Relaxed structures: PdAu3Cu3Sn5

One point defect at a time was put into PdAu3Cu3Sn5: Cu vacancy (next to 1 Au, 1 Cu, 1 Pd and 5 Sn); Sn vacancy (site 1 of 5); Au-on-Sn antisite (site 2 of 5). The perfect cell has 36 atoms. Its lattice was held, and the atoms relaxed.

PdAu3Cu3Sn5 (Cm), relaxed in r2SCAN:
{"group": "Cm", "cell": {"a": 12.772, "b": 4.23, "c": 8.919, "beta": 91.21}, "sites": [["Au", "2a", 0.3182, 0.5, 0.1571], ["Au", "2a", 0.334, 0, 0.6474], ["Au", "2a", 0.4999, 0.5, 0.9951], ["Cu", "2a", 0.0103, 0.5, 0.506], ["Cu", "2a", 0.1702, 0, 0.8342], ["Cu", "2a", 0.1718, 0.5, 0.3523], ["Pd", "2a", 0.3896, 0.5, 0.4573], ["Sn", "2a", 0.0358, 0.5, 0.7975], ["Sn", "2a", 0.1307, 0, 0.5218], ["Sn", "2a", 0.1812, 0, 0.161], ["Sn", "2a", 0.3022, 0.5, 0.8414], ["Sn", "2a", 0.456, 0, 0.2288]]}

PdAu3Cu3Sn5 (Cm), relaxed in PBEsol:
{"group": "Cm", "cell": {"a": 12.677, "b": 4.223, "c": 8.809, "beta": 91.56}, "sites": [["Au", "2a", 0.0002, 0, 0.9956], ["Au", "2a", 0.3182, 0.5, 0.1553], ["Au", "2a", 0.3318, 0, 0.6433], ["Cu", "2a", 0.0091, 0.5, 0.5046], ["Cu", "2a", 0.1707, 0, 0.8361], ["Cu", "2a", 0.177, 0.5, 0.3593], ["Pd", "2a", 0.3892, 0.5, 0.4578], ["Sn", "2a", 0.0351, 0.5, 0.7985], ["Sn", "2a", 0.1265, 0, 0.5231], ["Sn", "2a", 0.182, 0, 0.1644], ["Sn", "2a", 0.3023, 0.5, 0.8374], ["Sn", "2a", 0.458, 0, 0.2247]]}

A neutral Cu vacancy (next to 1 Au, 1 Cu, 1 Pd and 5 Sn) in PdAu3Cu3Sn5 (Cm), 36-atom cell, relaxed in r2SCAN:
35
Lattice="0.2881 0 -8.9146 -6.3857 -6.3452 -0.072 -6.3857 6.3452 -0.072" pbc="T T T"
Au -6.119 -2.096 -8.968
Au -6.119 2.096 -8.968
Au 0.285 0 -8.87
Sn -10.016 0 -7.632
Cu -8.317 -2.103 -7.502
Sn -3.619 -2.134 -7.534
Cu -1.924 0 -7.462
Cu -8.317 2.103 -7.502
Sn -3.619 2.134 -7.534
Sn -6.617 -4.205 -7.193
Sn -6.607 0 -7.157
Sn -6.617 4.205 -7.193
Au -10.457 -2.097 -5.86
Au -10.457 2.097 -5.86
Au -4.049 0 -5.831
Sn -7.912 -2.023 -4.668
Sn -1.494 0 -4.655
Sn -7.912 2.023 -4.668
Cu -6.394 -4.168 -4.6
Cu -6.394 4.168 -4.6
Cu -6.32 0 -4.548
Pd -11.402 0 -4.217
Pd -4.809 -2.107 -4.116
Pd -4.809 2.107 -4.116
Cu -2.101 -2.13 -3.176
Cu -2.101 2.13 -3.176
Sn -5.758 -4.244 -2.112
Sn -5.7 0 -2.075
Sn -5.758 4.244 -2.112
Sn -8.634 -2.028 -1.631
Au -10.387 0 -1.578
Sn -8.634 2.028 -1.631
Sn -2.272 0 -1.472
Au -3.987 -2.157 -1.415
Au -3.987 2.157 -1.415

A neutral Cu vacancy (next to 1 Au, 1 Cu, 1 Pd and 5 Sn) in PdAu3Cu3Sn5 (Cm), 36-atom cell, relaxed in PBEsol:
35
Lattice="0.312 0 -8.8036 -6.3382 -6.335 -0.0524 -6.3382 6.335 -0.0524" pbc="T T T"
Au -6.043 -2.095 -8.838
Au 0.308 0 -8.764
Au -6.043 2.095 -8.838
Sn -9.916 0 -7.483
Cu -8.239 -2.101 -7.405
Sn -3.572 -2.131 -7.394
Cu -1.898 0 -7.386
Cu -8.239 2.101 -7.405
Sn -3.572 2.131 -7.394
Sn -6.542 -4.202 -7.092
Sn -6.527 0 -7.064
Sn -6.542 4.202 -7.092
Au -10.344 -2.091 -5.727
Au -3.973 0 -5.714
Au -10.344 2.091 -5.727
Sn -7.806 -2.011 -4.59
Sn -1.423 0 -4.606
Sn -7.806 2.011 -4.59
Cu -6.325 -4.157 -4.516
Cu -6.238 0 -4.476
Cu -6.325 4.157 -4.516
Pd -4.759 -2.105 -4.06
Pd -11.297 0 -4.141
Pd -4.759 2.105 -4.06
Cu -2.125 -2.127 -3.18
Cu -2.125 2.127 -3.18
Sn -5.744 -4.231 -2.039
Sn -5.671 0 -2.011
Sn -5.744 4.231 -2.039
Sn -8.579 -2.025 -1.593
Sn -8.579 2.025 -1.593
Au -10.319 0 -1.527
Sn -2.261 0 -1.471
Au -3.954 -2.155 -1.377
Au -3.954 2.155 -1.377

A neutral Au-on-Sn antisite (site 2 of 5) in PdAu3Cu3Sn5 (Cm), 36-atom cell, relaxed in r2SCAN:
36
Lattice="0.2881 0 -8.9146 -6.3857 -6.3452 -0.072 -6.3857 6.3452 -0.072" pbc="T T T"
Au -6.08 -2.074 -8.934
Au 0.251 0 -8.891
Au -6.08 2.074 -8.934
Sn -9.972 0 -7.634
Cu -8.305 -2.125 -7.513
Sn -3.624 -2.141 -7.529
Cu -1.97 0 -7.52
Cu -8.305 2.125 -7.513
Sn -3.624 2.141 -7.529
Sn -6.635 -4.252 -7.184
Sn -6.642 0 -7.179
Sn -6.635 4.252 -7.184
Au -10.487 -2.083 -5.882
Au -10.487 2.083 -5.882
Au -4.08 0 -5.84
Sn -7.913 -2.12 -4.742
Sn -1.51 0 -4.687
Sn -7.913 2.12 -4.742
Cu -6.378 -4.198 -4.558
Cu -6.384 0 -4.571
Cu -6.378 4.198 -4.558
Pd -11.321 0 -4.169
Pd -4.794 -2.102 -4.131
Pd -4.794 2.102 -4.131
Cu -8.597 0 -3.35
Cu -2.101 -2.071 -3.131
Cu -2.101 2.071 -3.131
Sn -5.263 0 -2.254
Sn -5.899 -4.299 -2.031
Sn -5.899 4.299 -2.031
Sn -8.566 -2.042 -1.595
Sn -8.566 2.042 -1.595
Au -10.409 0 -1.511
Au -2.405 0 -1.453
Au -4.008 -2.335 -1.416
Au -4.008 2.335 -1.416

A neutral Au-on-Sn antisite (site 2 of 5) in PdAu3Cu3Sn5 (Cm), 36-atom cell, relaxed in PBEsol:
36
Lattice="0.312 0 -8.8036 -6.3382 -6.335 -0.0524 -6.3382 6.335 -0.0524" pbc="T T T"
Au -5.998 -2.066 -8.812
Au 0.267 0 -8.789
Au -5.998 2.066 -8.812
Sn -9.895 0 -7.493
Cu -1.953 0 -7.463
Cu -8.237 -2.116 -7.439
Sn -3.581 -2.136 -7.365
Cu -8.237 2.116 -7.439
Sn -3.581 2.136 -7.365
Sn -6.563 -4.24 -7.098
Sn -6.563 0 -7.075
Sn -6.563 4.24 -7.098
Au -10.365 -2.075 -5.741
Au -4.001 0 -5.697
Au -10.365 2.075 -5.741
Sn -7.786 -2.109 -4.684
Sn -7.786 2.109 -4.684
Sn -1.458 0 -4.574
Cu -6.308 -4.19 -4.491
Cu -6.304 0 -4.474
Cu -6.308 4.19 -4.491
Pd -11.24 0 -4.11
Pd -4.747 -2.107 -4.042
Pd -4.747 2.107 -4.042
Cu -8.582 0 -3.35
Cu -2.111 -2.108 -3.129
Cu -2.111 2.108 -3.129
Sn -5.296 0 -2.129
Sn -5.861 -4.255 -1.974
Sn -5.861 4.255 -1.974
Sn -8.512 -2.014 -1.561
Sn -8.512 2.014 -1.561
Au -10.358 0 -1.476
Au -2.356 0 -1.51
Au -3.939 -2.305 -1.349
Au -3.939 2.305 -1.349
